Relaxed structures from a DFT study of interstitial Si in BeO (P63mc)

They can include metastable forms and reference structures, such as a clean host or a free molecule. Learned potentials proposed many of the starting structures, and made any amorphous part.

A periodic cell (Be52O52Si, charge +2), relaxed in r2SCAN with forces of up to 0.27 eV/Å left:
105
Lattice="6.7271 6.991 0 -2.6908 9.3213 0 4.0363 2.3303 8.741" pbc="T T T"
Be 4.027 13.218 0.008
Be -1.358 8.492 0.097
O 6.342 8.8 1.408
O 0.334 11.103 1.438
Si 1.314 1.619 1.482
O 1.332 3.563 1.576
O 2.67 6.196 1.649
O 3.947 8.546 1.642
O 2.718 10.874 1.649
O 5.309 10.963 1.645
O 4.09 3.974 1.654
O 0.027 6.143 1.653
O 5.394 6.257 1.653
O -1.347 8.304 1.738
O 1.302 8.543 1.651
O 4.007 13.191 1.66
Be 2.869 3.203 2.229
Be 1.357 5.5 2.213
Be 4.05 5.488 2.191
Be 0.045 7.662 2.219
Be 2.654 7.774 2.189
Be 5.275 7.791 2.164
Be 1.413 10.088 2.172
Be 4.003 10.105 2.184
Be 6.524 10.206 2.23
Be 2.704 12.42 2.181
Be 5.347 12.456 2.2
Be 3.966 14.674 2.213
Be 5.353 16.488 2.729
O 2.696 3.078 3.824
O 1.344 5.391 3.803
O 4.031 5.441 3.836
O 2.673 7.76 3.832
O 5.383 7.775 3.807
O 1.323 10.086 3.817
O 4.017 10.091 3.835
O 6.7 10.07 3.82
O 2.677 12.417 3.849
O 5.37 12.417 3.85
O 0.005 7.724 3.869
O 4.025 14.733 3.872
O 8.069 7.61 4.152
Be 1.329 3.853 4.357
Be 4.03 3.893 4.363
Be 2.681 6.215 4.361
Be 5.372 6.224 4.365
Be 1.341 8.531 4.389
Be 4.019 8.543 4.37
Be 6.703 8.518 4.425
Be 0.009 10.839 4.424
Be 2.674 10.856 4.357
Be 5.348 10.859 4.388
Be 4.028 13.179 4.367
Be 6.729 13.163 4.383
Be 5.392 15.388 4.566
O 4.025 3.889 6.029
O 2.666 6.226 5.99
O 5.376 6.234 5.997
O 9.426 8.541 6.043
O 1.335 8.558 6.033
O 4.022 8.553 6.02
O 2.675 10.892 6.04
O 5.362 10.861 6.013
O 8.049 10.865 5.988
O 4.018 13.191 6.046
O 6.735 13.188 6.012
O 6.704 8.547 6.051
O 5.391 15.471 6.121
Be 2.672 12.436 6.355
Be 2.64 3.088 6.513
Be 4.013 5.488 6.485
Be 2.676 7.782 6.546
Be 5.41 12.399 6.518
Be 8.071 12.418 6.538
Be 4.014 14.775 6.539
Be 5.363 7.784 6.553
Be 8.066 7.758 6.561
Be 1.336 10.102 6.583
Be 4.022 10.1 6.566
Be 6.705 10.092 6.557
Be 6.748 14.732 6.594
O 3.996 5.514 8.107
O 6.734 5.496 8.145
O 9.331 10.091 8.134
O 5.438 12.408 8.145
O 2.673 7.801 8.2
O 5.366 7.767 8.214
O 8.071 7.788 8.21
O 4.004 10.123 8.225
O 6.688 10.094 8.203
O 8.079 12.428 8.194
O 6.734 14.758 8.229
O 8.073 17.126 8.234
Be 3.771 4.015 8.541
Be 5.365 6.223 8.623
O 2.672 12.59 8.56
Be 4.263 13.312 8.564
Be 4.024 8.542 8.732
Be 6.717 8.547 8.728
Be 9.403 8.563 8.731
Be 5.364 10.868 8.733
Be 8.001 10.879 8.729
Be 6.766 13.207 8.738
Be 9.378 13.262 8.718
Be 5.407 15.584 8.726

A periodic cell (Be52O52Si, charge +4), relaxed in r2SCAN with forces of up to 0.18 eV/Å left:
105
Lattice="6.7271 6.991 0 -2.6908 9.3213 0 4.0363 2.3303 8.741" pbc="T T T"
Be 1.354 3.9 0.043
Be 0.004 6.205 0.032
Be 2.665 6.225 0.041
Be 1.315 8.545 0.025
Be 2.69 10.87 0.024
Be 5.388 10.866 0.029
Be 1.355 13.217 0.039
Be 5.279 7.848 1.348
Be -1.227 10.105 1.284
Be 4.11 14.646 1.292
O 3.974 8.581 1.594
O 0.049 10.9 1.59
O 4.049 13.146 1.587
O 1.336 3.864 1.682
O 4.052 3.911 1.686
O -0.015 6.239 1.673
O 2.714 6.217 1.68
O 5.489 6.27 1.73
O 1.3 8.548 1.674
O 5.402 10.843 1.674
O 2.688 10.878 1.679
O 6.74 8.416 1.763
O -1.452 8.611 1.832
Be 2.687 3.117 2.198
Be 1.342 5.441 2.205
Be 2.667 7.763 2.198
Be 1.35 10.091 2.195
Be 4.036 10.114 2.197
Be 2.688 12.431 2.193
Be 5.401 12.418 2.198
Be 4.012 5.428 2.259
Be 0.01 7.756 2.263
Be 6.736 10.118 2.257
Si 6.749 6.987 2.928
O 1.344 5.435 3.848
O 2.712 7.766 3.836
O 5.371 12.45 3.835
O 2.678 3.087 3.859
O 4.036 5.428 3.891
O 5.501 7.697 3.909
O 0.01 7.768 3.892
O 1.331 10.101 3.874
O 4.034 10.09 3.856
O 6.722 10.101 3.884
O 2.696 12.437 3.877
O 4.033 14.892 3.938
O 7.962 7.71 3.952
Be -0.019 10.871 4.337
Be 2.695 10.869 4.309
Be 4.053 13.218 4.345
Be 1.339 3.906 4.384
Be 4.017 3.871 4.365
Be 2.669 6.216 4.384
Be 1.372 8.525 4.38
Be 4.033 8.538 4.352
Be 5.372 10.902 4.377
Be 6.736 13.19 4.388
Be 5.285 6.162 4.557
Be 6.715 8.663 4.563
Be 5.489 15.475 4.565
O 2.688 6.217 6.026
O 1.353 8.536 6.044
O 4.06 8.525 6.003
O 5.384 10.885 6.016
O 4.042 13.233 6.021
O 6.728 13.203 6.026
O 4.023 3.878 6.097
O 5.365 6.21 6.114
O 9.397 8.54 6.062
O 6.718 8.564 6.119
O 8.069 10.879 6.051
O 5.4 15.532 6.115
O 2.677 10.88 6.202
Be 1.291 10.046 6.429
Be 2.721 12.493 6.412
Be 2.647 3.112 6.462
Be 2.715 7.754 6.549
Be 4.135 10.036 6.516
Be 5.404 12.428 6.546
Be 4.005 5.484 6.579
Be 5.374 7.769 6.629
Be 8.036 7.756 6.599
Be 6.712 10.125 6.596
Be 8.069 12.452 6.552
Be 6.735 14.722 6.593
Be 4.04 14.775 6.604
Be 2.732 10.846 8.031
O 4.036 5.438 8.228
O 6.742 5.469 8.228
O 2.719 7.739 8.197
O 8.068 7.777 8.243
O 4.052 10.075 8.181
O 6.689 10.108 8.223
O 5.403 12.42 8.196
O 8.069 12.458 8.204
O 6.714 14.736 8.221
O 5.379 7.768 8.258
O 9.399 10.108 8.34
O 2.714 12.436 8.323
O 8.073 17.069 8.331
Be 4.041 3.928 8.409
Be 9.372 8.518 8.531
Be 7.902 10.978 8.694
Be 4.206 13.302 8.691
Be 8.084 15.338 8.686

A periodic cell (Be52O52Si, charge -2), relaxed in r2SCAN with forces of up to 0.18 eV/Å left:
105
Lattice="6.7271 6.991 0 -2.6908 9.3213 0 4.0363 2.3303 8.741" pbc="T T T"
Be -0.005 6.255 0.009
Be 1.339 8.545 0.012
Be 4.052 8.557 0.015
Be 2.734 10.881 0.011
Be 1.371 13.241 0.018
Be 4.065 13.234 0.035
Be 5.505 6.365 0.135
Be 5.462 10.771 0.075
Be -1.518 8.773 0.153
O 6.164 9.388 0.923
O 1.355 3.902 1.605
Si 6.747 7.972 1.55
O 0.203 10.839 1.644
O 3.989 3.802 1.671
O 0.018 6.201 1.677
O 2.653 6.192 1.68
O 1.354 8.525 1.682
O 3.945 8.506 1.701
O 2.737 10.863 1.663
O 4.004 13.249 1.683
O 5.195 5.97 1.773
O -1.243 8.404 1.8
O 5.251 11.103 1.774
Be 6.643 10.306 2.097
Be 2.659 3.035 2.166
Be 3.915 5.301 2.227
Be 1.334 5.422 2.175
Be 0.061 7.698 2.247
Be 2.647 7.744 2.211
Be 1.461 10.071 2.203
Be 4.06 10.104 2.222
Be 2.691 12.419 2.186
Be 5.344 12.541 2.243
Be 3.995 14.754 2.247
Be -0.935 9.994 2.342
Be 5.045 7.49 2.394
Be 6.717 8.413 3.704
O 2.669 3.053 3.829
O 1.324 5.397 3.829
O 6.693 10.087 3.758
O 2.698 12.413 3.842
O 3.978 5.375 3.882
O 0.044 7.721 3.906
O 2.658 7.748 3.869
O 1.392 10.075 3.862
O 4.036 10.073 3.877
O 5.388 12.452 3.891
O 4.041 14.755 3.879
O 5.522 16.999 3.949
O 5.223 7.682 3.982
Be 1.306 3.83 4.34
Be 4.013 3.839 4.356
Be 2.649 6.194 4.371
Be 5.376 6.172 4.405
Be 1.355 8.529 4.427
Be 0.038 10.842 4.436
Be 5.384 10.847 4.38
Be 2.713 10.857 4.393
Be 4.051 13.209 4.385
Be 6.74 13.18 4.416
Be 5.417 15.497 4.441
Be 3.993 8.533 4.462
O 4.038 3.878 5.972
O 2.661 6.235 5.981
O 5.456 6.223 5.978
O 9.452 8.535 6.035
O 2.705 10.875 6.02
O 5.384 10.871 6.031
O 8.045 10.881 5.965
O 4.081 13.219 5.993
O 1.357 8.555 6.069
O 4.021 8.557 6.085
O 6.756 8.552 6.13
O 6.748 13.202 6.055
O 5.417 15.52 6.072
Be 4.069 5.513 6.383
Be 2.644 3.094 6.474
Be 5.438 7.804 6.545
Be 2.741 12.438 6.475
Be 2.698 7.766 6.62
Be 8.066 7.795 6.596
Be 1.362 10.117 6.611
Be 4.035 10.113 6.622
Be 6.731 10.06 6.56
Be 5.406 12.418 6.565
Be 8.087 12.417 6.564
Be 4.068 14.765 6.563
Be 6.748 14.763 6.603
O 4.147 5.633 7.888
O 9.334 10.139 8.03
O 2.79 12.53 8.03
O 6.772 5.461 8.205
O 2.698 7.785 8.245
O 5.4 7.817 8.22
O 4.035 10.142 8.243
O 6.727 10.125 8.235
O 5.427 12.437 8.205
O 8.097 12.437 8.211
O 6.755 14.768 8.243
O 8.086 17.114 8.237
Be 4.009 4.041 8.313
O 8.098 7.783 8.251
Be 5.41 6.261 8.655
Be 6.753 8.56 8.733
Be 4.081 13.222 8.715

A periodic cell (Be52O52Si, charge -3, net moment 1 μB), relaxed in r2SCAN with forces of up to 0.27 eV/Å left:
105
Lattice="6.7271 6.991 0 -2.6908 9.3213 0 4.0363 2.3303 8.741" pbc="T T T"
Be 0.006 6.243 0.012
Be 1.351 8.533 0.009
Be 4.088 8.568 0.03
Be 2.734 10.882 0.016
Be 1.371 13.234 0.023
Be 5.498 6.372 0.136
Be 5.47 10.742 0.088
Be 4.073 13.242 0.056
Be -1.547 8.797 0.174
O 6.026 9.38 0.78
O 1.335 3.874 1.604
Si 6.71 8.059 1.588
O 0.171 10.814 1.646
O 3.978 3.792 1.675
O 5.162 5.987 1.742
O 0.027 6.173 1.68
O 2.639 6.179 1.682
O -1.167 8.365 1.718
O 1.364 8.518 1.68
O 3.911 8.507 1.712
O 2.73 10.869 1.668
O 4.008 13.272 1.69
O 5.252 11.081 1.817
Be 6.628 10.166 2.134
Be 2.63 3.012 2.167
Be 3.909 5.298 2.219
Be 1.322 5.387 2.175
Be 0.087 7.674 2.224
Be 2.64 7.734 2.211
Be 1.447 10.07 2.198
Be 4.063 10.098 2.237
Be 2.701 12.436 2.183
Be 5.34 12.534 2.247
Be 4.017 14.908 2.241
Be -0.997 9.914 2.329
Be 5.035 7.51 2.404
Be 6.692 8.478 3.625
O 2.669 3.06 3.833
O 1.334 5.413 3.836
O 2.702 12.417 3.842
O 3.985 5.379 3.879
O 0.044 7.729 3.897
O 2.654 7.75 3.874
O 1.395 10.077 3.859
O 4.033 10.08 3.895
O 6.699 10.161 3.875
O 5.384 12.473 3.901
O 4.053 14.766 3.88
O 5.526 17.01 3.944
O 5.212 7.692 3.99
Be 4.016 3.841 4.347
Be 1.306 3.853 4.365
Be 2.656 6.2 4.37
Be 5.396 6.191 4.395
Be 1.352 8.532 4.424
Be 0.033 10.844 4.421
Be 2.713 10.86 4.393
Be 5.388 10.872 4.403
Be 4.053 13.227 4.375
Be 6.741 13.19 4.413
Be 5.412 15.518 4.438
Be 3.994 8.54 4.467
O 4.047 3.873 5.963
O 2.673 6.236 5.982
O 5.475 6.228 5.964
O 2.707 10.871 6.019
O 8.06 10.898 5.982
O 4.081 13.223 5.993
O 6.766 17.848 6.022
O 1.363 8.554 6.07
O 4.024 8.551 6.089
O 5.381 10.885 6.053
O 6.749 13.211 6.053
O 5.423 15.52 6.072
O 6.76 8.558 6.159
Be 4.09 5.512 6.375
Be 2.645 3.085 6.459
Be 2.749 12.431 6.472
Be 2.706 7.762 6.63
Be 5.447 7.803 6.55
Be 8.066 7.796 6.598
Be 1.364 10.118 6.612
Be 4.046 10.107 6.628
Be 6.739 10.068 6.568
Be 5.406 12.424 6.573
Be 8.091 12.425 6.569
Be 4.072 14.767 6.563
Be 6.753 14.768 6.607
O 4.198 5.627 7.863
O 9.317 10.093 7.996
O 2.802 12.505 8.024
O 6.783 5.448 8.206
O 5.409 7.804 8.225
O 8.09 7.764 8.246
O 4.074 10.111 8.224
O 6.741 10.126 8.242
O 5.427 12.437 8.211
O 8.078 12.448 8.196
O 6.759 14.771 8.247
O 8.087 17.115 8.235
Be 4.005 4.001 8.299
O 2.703 7.778 8.254
Be 5.415 6.246 8.662
Be 6.757 8.556 8.731
Be 4.077 13.209 8.724

A periodic cell (Be52O52Si, charge -1, net moment 1 μB), relaxed in r2SCAN with forces of up to 0.12 eV/Å left:
105
Lattice="6.7271 6.991 0 -2.6908 9.3213 0 4.0363 2.3303 8.741" pbc="T T T"
Be 5.371 6.25 0.001
Be 0.026 10.839 0.003
Be 2.73 10.863 0.027
Be 1.34 13.187 0.012
Be 4.031 13.238 0.008
Si 6.946 8.404 1.457
O 0.037 6.233 1.646
O 2.663 6.162 1.646
O 3.798 8.415 1.559
O 1.321 8.52 1.645
O 5.374 11.168 1.566
O 4.022 3.844 1.657
O 1.333 3.91 1.669
O 5.297 6.184 1.667
O -1.254 8.446 1.659
O 0.177 10.822 1.665
O 2.777 10.86 1.655
O 4.002 13.288 1.652
Be 2.671 3.042 2.188
Be 1.35 5.437 2.181
Be 3.999 5.375 2.182
Be 0.039 7.727 2.192
Be 2.592 7.709 2.168
O 5.698 9.152 2.244
Be 4.236 10.003 2.15
Be 1.476 10.071 2.178
Be 2.715 12.411 2.172
Be 5.356 12.571 2.169
Be 4.028 14.834 2.188
Be 5.068 7.702 2.325
Be 6.618 10.408 2.341
Be -1.023 9.931 2.43
O 1.359 5.442 3.834
O 4.028 5.4 3.842
O 2.684 7.753 3.836
O 1.397 10.073 3.838
O 2.712 12.417 3.831
O 5.393 12.452 3.835
O 4.052 14.764 3.845
O 2.704 3.077 3.85
O 0.024 7.743 3.86
O 4.071 10.084 3.851
O 5.321 7.675 3.955
O 8.186 7.693 4.007
O 6.773 10.193 3.965
Be 6.751 8.526 4.325
Be 2.733 10.847 4.342
Be 1.382 3.906 4.401
Be 4.048 3.856 4.35
Be 2.691 6.213 4.358
Be 5.388 6.166 4.4
Be 1.358 8.533 4.382
Be 4.031 8.537 4.411
Be 0.067 10.853 4.418
Be 5.382 10.894 4.414
Be 4.056 13.212 4.352
Be 6.745 13.194 4.384
Be 5.407 15.484 4.443
O 4.049 3.871 6.007
O 2.682 6.232 5.985
O 5.41 6.19 6.022
O 1.342 8.546 6.026
O 4.038 8.54 6.038
O 6.739 8.53 6.015
O 2.705 10.842 5.981
O 5.373 10.883 6.038
O 8.078 10.894 6.015
O 4.073 13.204 5.985
O 6.745 13.198 6.031
O 6.754 17.845 6.028
O 5.39 15.497 6.072
Be 2.654 3.08 6.486
Be 4.034 5.48 6.477
Be 6.723 10.083 6.532
Be 2.758 12.387 6.467
Be 2.689 7.783 6.551
Be 5.396 7.753 6.551
Be 8.079 7.751 6.56
Be 1.361 10.1 6.565
Be 4.042 10.09 6.562
Be 5.403 12.426 6.569
Be 8.089 12.429 6.565
Be 4.04 14.731 6.58
Be 6.741 14.745 6.585
O 2.813 12.36 8.041
O 4.006 5.53 8.054
O 9.315 10.06 8.055
O 6.72 5.408 8.224
O 5.38 7.746 8.2
O 8.067 7.744 8.209
O 2.679 7.822 8.17
O 4.048 10.082 8.194
O 6.689 10.063 8.159
O 5.426 12.418 8.207
O 8.093 12.425 8.206
O 6.738 14.755 8.224
O 8.073 17.114 8.21
Be 4.025 3.88 8.28
Be 5.346 6.174 8.739
Be 4.045 8.544 8.729
Be 6.716 8.519 8.726
Be 8.028 10.834 8.703
Be 2.714 10.876 8.733
Be 5.384 10.858 8.729
Be 9.426 13.267 8.711

A periodic cell (Be52O52Si, charge +1, net moment 1 μB), relaxed in r2SCAN with forces of up to 0.27 eV/Å left:
105
Lattice="6.7271 6.991 0 -2.6908 9.3213 0 4.0363 2.3303 8.741" pbc="T T T"
Be 5.394 6.236 0.008
Be 4.021 8.535 0.005
Be 2.718 10.873 0.008
Be 1.351 13.2 0
Be 4.023 13.23 0.001
Si 0.641 1.812 1.329
O 1.319 8.507 1.649
O 3.85 8.512 1.637
O 0.193 10.845 1.64
O 5.266 11.08 1.632
O 1.233 3.652 1.653
O 4.022 3.886 1.66
O 2.66 6.149 1.659
O 0.014 6.171 1.653
O 5.365 6.279 1.672
O -1.284 8.457 1.654
O 2.719 10.886 1.655
O 3.987 13.283 1.655
O 6.003 8.995 2.086
Be 2.774 3.054 2.232
Be 1.333 5.436 2.203
Be 4.031 5.424 2.193
Be 0.032 7.69 2.19
Be 2.614 7.727 2.188
Be 1.463 10.052 2.188
Be 4.026 10.092 2.173
Be 2.695 12.436 2.185
Be 5.311 12.541 2.185
Be 4.021 14.809 2.196
Be 5.122 7.758 2.313
Be -0.97 9.839 2.369
Be 6.418 10.428 2.467
O 1.343 5.41 3.82
O 4.031 5.412 3.849
O 0.003 7.742 3.844
O 2.668 7.747 3.84
O 1.36 10.069 3.831
O 4.052 10.081 3.835
O 2.69 12.42 3.843
O 5.373 12.441 3.84
O 4.037 14.77 3.84
O 2.696 3.086 3.857
O 5.321 7.718 3.932
O 8.119 7.723 3.908
O 6.711 10.182 3.991
Be 2.702 10.843 4.347
Be 1.356 3.892 4.423
Be 4.044 3.87 4.373
Be 2.679 6.209 4.359
Be 5.38 6.193 4.392
Be 1.341 8.523 4.386
Be 4.008 8.531 4.412
Be 6.706 8.534 4.382
Be 0.031 10.855 4.413
Be 4.043 13.219 4.351
Be 6.725 13.19 4.385
Be 5.385 15.493 4.424
Be 5.332 10.903 4.463
O 2.67 6.223 5.987
O 5.4 6.2 6.019
O 1.335 8.54 6.026
O 4.031 8.529 6.042
O 6.733 8.53 6.033
O 9.426 8.531 6.03
O 2.7 10.822 5.969
O 8.082 10.876 6.043
O 4.077 13.205 5.977
O 6.743 13.193 6.024
O 5.387 15.515 6.048
O 4.052 3.871 6.071
O 5.362 10.872 6.064
Be 2.791 12.354 6.431
Be 2.648 3.07 6.53
Be 4.021 5.508 6.466
Be 5.388 7.759 6.549
Be 4.046 14.739 6.544
Be 2.676 7.774 6.556
Be 8.075 7.75 6.569
Be 1.352 10.087 6.557
Be 4.034 10.07 6.572
Be 6.723 10.083 6.564
Be 5.411 12.421 6.557
Be 8.08 12.426 6.569
Be 6.734 14.746 6.571
O 2.847 12.313 8.008
Be 4.114 3.867 8.114
O 3.997 5.53 8.074
O 6.728 5.409 8.201
O 5.392 7.74 8.217
O 2.672 7.796 8.195
O 8.085 7.76 8.221
O 4.059 10.053 8.209
O 6.731 10.065 8.2
O 9.421 10.095 8.165
O 5.443 12.403 8.195
O 8.085 12.425 8.215
O 6.729 14.755 8.218
O 8.08 17.105 8.209
Be 5.368 6.197 8.642
Be 4.037 8.521 8.73
Be 6.734 8.523 8.738
Be 2.73 10.838 8.711
Be 5.397 10.841 8.731
Be 4.126 13.156 8.664
Be 9.386 13.255 8.725

A periodic cell (Be52O52Si, charge +3, net moment 1 μB), relaxed in r2SCAN with forces of up to 0.29 eV/Å left:
105
Lattice="6.7271 6.991 0 -2.6908 9.3213 0 4.0363 2.3303 8.741" pbc="T T T"
Be 1.336 3.903 0.013
Be 0 6.209 0.016
Be 2.66 6.227 0.023
Be 1.349 8.545 0.015
Be 2.706 10.844 0.026
Be 5.382 10.872 0.011
Be 1.343 13.22 0.018
Be -1.292 10.176 1.234
Be 3.997 14.675 1.238
O 5.327 6.184 1.526
O 6.728 8.615 1.515
O 0.033 10.887 1.58
O 4.036 13.172 1.585
O 1.344 3.892 1.654
O 4.032 3.88 1.663
O -0.012 6.233 1.661
O 2.685 6.22 1.665
O 1.33 8.547 1.668
O 4.038 8.551 1.657
O 2.689 10.867 1.674
O 5.382 10.885 1.663
O -1.382 8.566 1.756
Be 5.351 7.793 2.1
Be 2.677 3.11 2.179
Be 1.346 5.439 2.188
Be 4.009 5.418 2.182
Be 0.059 7.734 2.225
Be 2.69 7.765 2.193
Be 1.348 10.093 2.191
Be 4.037 10.111 2.197
Be 6.735 10.133 2.179
Be 2.68 12.428 2.182
Be 5.386 12.434 2.188
Si 7.06 6.803 3.009
O 2.682 3.082 3.834
O 1.347 5.426 3.834
O 4.044 5.437 3.841
O 2.694 7.771 3.844
O 6.723 10.088 3.836
O 5.379 12.444 3.837
O 0.029 7.753 3.884
O 5.373 7.774 3.913
O 1.343 10.101 3.866
O 4.021 10.109 3.867
O 2.702 12.441 3.857
O 8.042 7.675 4.018
O 4.1 14.833 4.012
Be 2.689 10.887 4.344
Be 1.344 3.887 4.367
Be 4.022 3.883 4.358
Be 2.671 6.211 4.368
Be 1.38 8.536 4.387
Be 3.988 8.569 4.396
Be 0.028 10.891 4.38
Be 5.379 10.891 4.365
Be 4.052 13.171 4.382
Be 6.751 13.166 4.386
Be 5.254 6.216 4.509
Be 6.658 8.659 4.514
Be 5.585 15.415 4.68
O 4.031 3.897 6.023
O 2.682 6.217 6.01
O 1.341 8.54 6.049
O 4.03 8.544 6.027
O 9.403 8.539 6.036
O 5.39 10.88 6.01
O 8.064 10.877 6.012
O 4.036 13.216 6.039
O 6.731 13.198 6.027
O 5.367 6.222 6.075
O 6.708 8.564 6.08
O 2.672 10.888 6.187
O 5.414 15.515 6.17
Be 2.664 3.126 6.515
Be 1.274 10.057 6.499
Be 4.12 10.058 6.524
Be 5.403 12.419 6.549
Be 2.685 12.512 6.486
Be 4.004 5.464 6.561
Be 2.702 7.751 6.551
Be 5.365 7.777 6.608
Be 8.043 7.779 6.597
Be 6.732 10.126 6.592
Be 8.076 12.425 6.556
Be 6.754 14.705 6.628
Be 4.023 14.769 6.603
Be 2.725 10.856 8.067
O 4.024 5.468 8.181
O 6.727 5.46 8.217
O 2.707 7.751 8.192
O 5.368 7.777 8.232
O 8.036 7.773 8.206
O 4.059 10.087 8.183
O 6.718 10.112 8.228
O 9.384 10.119 8.157
O 5.407 12.418 8.192
O 8.078 12.432 8.214
O 6.721 14.722 8.233
O 2.699 12.444 8.292
O 8.06 17.074 8.296
Be 3.92 3.969 8.627
Be 9.285 8.612 8.64
Be 8.037 10.901 8.738
Be 4.192 13.288 8.675
Be 8.081 15.357 8.685

A periodic cell (Be52O52Si, charge +2), relaxed in r2SCAN with forces of up to 0.24 eV/Å left:
105
Lattice="6.7271 6.991 0 -2.6908 9.3213 0 4.0363 2.3303 8.741" pbc="T T T"
Be -0.007 1.576 0.031
Be 1.353 3.892 0.001
Be 2.689 6.215 0.003
Be 1.396 8.546 0.036
Be -1.346 8.572 0.034
Be 0.024 6.208 0.056
Be 5.337 6.233 0.081
Be 4.03 13.2 0.051
O 1.36 3.897 1.649
O 2.695 6.208 1.649
O 1.361 8.535 1.643
O 4.048 8.524 1.603
O -0.04 10.913 1.602
O 2.698 10.865 1.649
O 5.44 10.903 1.587
O 4.048 3.883 1.655
O 0.008 6.212 1.681
O 5.369 6.219 1.701
O -1.347 8.552 1.683
O 6.709 8.559 1.67
O 4.042 13.191 1.685
Be 1.256 10.092 1.984
Be 4.139 10.08 1.966
Be 2.705 7.751 2.141
Be 2.693 12.447 2.102
Be 2.686 3.122 2.173
Be 1.355 5.439 2.194
Be 4.032 5.436 2.201
Be -0.006 7.764 2.178
Be 5.388 7.766 2.187
Be -1.368 10.11 2.178
Be 6.756 10.11 2.176
Be 5.404 12.43 2.189
Be 4.036 14.762 2.204
O 1.17 10.108 3.594
O 4.224 10.104 3.578
O 2.69 3.113 3.84
O 1.358 5.446 3.848
O 0.002 7.773 3.844
O 2.702 7.756 3.803
O 5.377 7.763 3.848
O 8.041 7.772 3.842
O 6.76 10.109 3.84
O 2.697 12.314 3.84
O 4.046 5.407 3.854
O 5.403 12.434 3.851
O 4.029 14.731 3.859
Si 2.701 10.638 4.084
Be 1.325 8.521 4.279
Be 4.063 8.52 4.29
Be 1.358 3.9 4.373
Be 3.998 3.882 4.405
Be 2.701 6.197 4.366
Be 5.384 6.204 4.38
Be 6.719 8.551 4.371
Be -0.092 10.907 4.359
Be 5.479 10.909 4.358
Be 4.088 13.21 4.409
Be 6.748 13.217 4.374
Be 5.371 15.54 4.372
Be 2.69 9.536 5.707
O 4.054 3.871 6.032
O 2.702 6.216 6.027
O 5.378 6.237 6.025
O 1.404 8.624 6.04
O 3.982 8.626 6.04
O 6.711 8.558 6.024
O 9.408 8.561 6.026
O 5.393 10.898 6.025
O 8.082 10.888 6.025
O 4.03 13.2 6.04
O 6.745 13.237 6.031
O 5.392 15.55 6.025
O 2.687 10.857 6.538
Be 2.688 3.133 6.572
Be 4.058 5.43 6.564
Be 5.407 7.768 6.578
Be 8.046 7.778 6.569
Be 6.756 10.104 6.559
Be 8.075 12.427 6.558
Be 5.398 12.464 6.566
Be 4.038 14.778 6.561
Be 6.706 14.771 6.572
Be 2.698 7.66 6.652
Be 2.691 12.467 6.663
Be 1.187 10.224 6.809
Be 4.193 10.22 6.797
O 4.048 5.446 8.196
O 6.736 5.463 8.194
O 2.696 7.785 8.224
O 5.377 7.776 8.205
O 8.065 7.779 8.213
O 6.741 10.1 8.196
O 9.429 10.095 8.21
O 5.387 12.437 8.215
O 8.085 12.437 8.206
O 6.736 14.766 8.209
O 4.102 10.093 8.338
O 2.684 12.486 8.283
O 8.005 17.082 8.354
Be 8.086 10.861 8.708
Be 4.019 13.25 8.731
Be 6.735 13.211 8.694
Be 9.455 13.212 8.72
Be 5.377 15.552 8.737

A periodic cell (Be52O52Si), relaxed in r2SCAN with forces of up to 0.19 eV/Å left:
105
Lattice="6.7271 6.991 0 -2.6908 9.3213 0 4.0363 2.3303 8.741" pbc="T T T"
Be -0.025 6.195 0.006
Be 1.321 8.547 0.007
Be 4.013 8.557 0.025
Be 4.017 13.181 0.003
O -1.351 8.429 1.535
O 6.623 8.637 1.482
O 0.094 10.964 1.466
O 1.335 3.866 1.643
O 4.044 3.919 1.626
O -0.015 6.168 1.642
O 2.677 6.215 1.647
O 5.388 6.232 1.639
Be -1.351 10.256 1.626
O 2.67 10.855 1.647
O 5.345 10.882 1.633
O 4.008 13.163 1.637
O 1.308 8.544 1.658
O 4.014 8.544 1.668
Be 5.391 7.792 2.147
Be 1.304 10.108 2.149
Be 4.008 14.703 2.149
Be 2.71 3.132 2.15
Be 1.344 5.412 2.174
Be 4.037 5.463 2.166
Be -0.006 7.697 2.167
Be 2.669 7.765 2.179
Be 4.012 10.094 2.178
Be 6.69 10.117 2.163
Be 2.663 12.411 2.165
Be 5.354 12.411 2.175
Si 5.389 16.735 3.493
O 2.758 3.194 3.81
O 1.367 5.378 3.826
O 4.043 5.483 3.822
O 0.083 7.558 3.826
O 2.681 7.766 3.828
O 5.451 7.797 3.84
O 1.231 10.093 3.843
O 3.995 10.08 3.835
O 6.639 10.185 3.813
O 2.644 12.365 3.83
O 5.343 12.409 3.831
O 3.923 14.577 3.822
Be 1.344 3.85 4.366
Be 4.062 3.951 4.351
Be 2.677 6.206 4.354
Be 5.398 6.212 4.367
Be 1.301 8.493 4.377
Be 4.001 8.529 4.367
Be 2.665 10.839 4.372
Be 5.321 10.906 4.362
Be 3.969 13.105 4.372
Be 6.762 13.08 4.371
Be 5.375 15.064 4.472
Be 6.52 8.801 4.604
Be 0.182 11.134 4.598
O 8.057 8.469 4.709
O 4.048 3.926 6.016
O 2.665 6.209 6.003
O 5.37 6.239 6.008
O 1.317 8.532 6.018
O 3.974 8.53 6.01
O 2.71 10.861 6.018
O 5.352 10.894 6.011
O 8.058 10.852 6.032
O 4.012 13.19 6.026
O 6.723 13.169 6.019
O 5.373 15.467 6.051
O 6.504 8.636 6.207
O 0.198 10.964 6.189
Be 8.058 7.837 6.376
Be 4.029 5.47 6.525
Be 2.651 7.755 6.545
Be 4.039 10.084 6.542
Be 2.675 12.421 6.544
Be 5.37 12.423 6.538
Be 2.705 3.155 6.609
Be 5.29 7.765 6.623
Be 1.394 10.072 6.607
Be 6.678 10.147 6.638
Be 8.064 12.41 6.556
Be 6.717 14.735 6.576
Be 4.007 14.773 6.552
O 4.016 5.473 8.156
O 6.706 5.471 8.165
O 2.666 7.762 8.194
O 5.338 7.752 8.248
O 8.061 7.789 8.174
O 4.044 10.076 8.179
O 9.379 10.125 8.21
O 2.672 12.428 8.214
O 5.386 12.419 8.166
O 8.061 12.429 8.206
O 6.712 14.744 8.208
O 8.071 17.05 8.22
O 6.707 10.131 8.258
Be 3.96 3.94 8.642
Be 4.089 13.253 8.623
Be 5.361 6.214 8.738
Be 6.715 8.543 8.72
Be 9.402 8.545 8.704
Be 2.686 10.807 8.688
Be 6.715 13.198 8.734
Be 9.395 13.214 8.729
Be 5.373 15.572 8.702
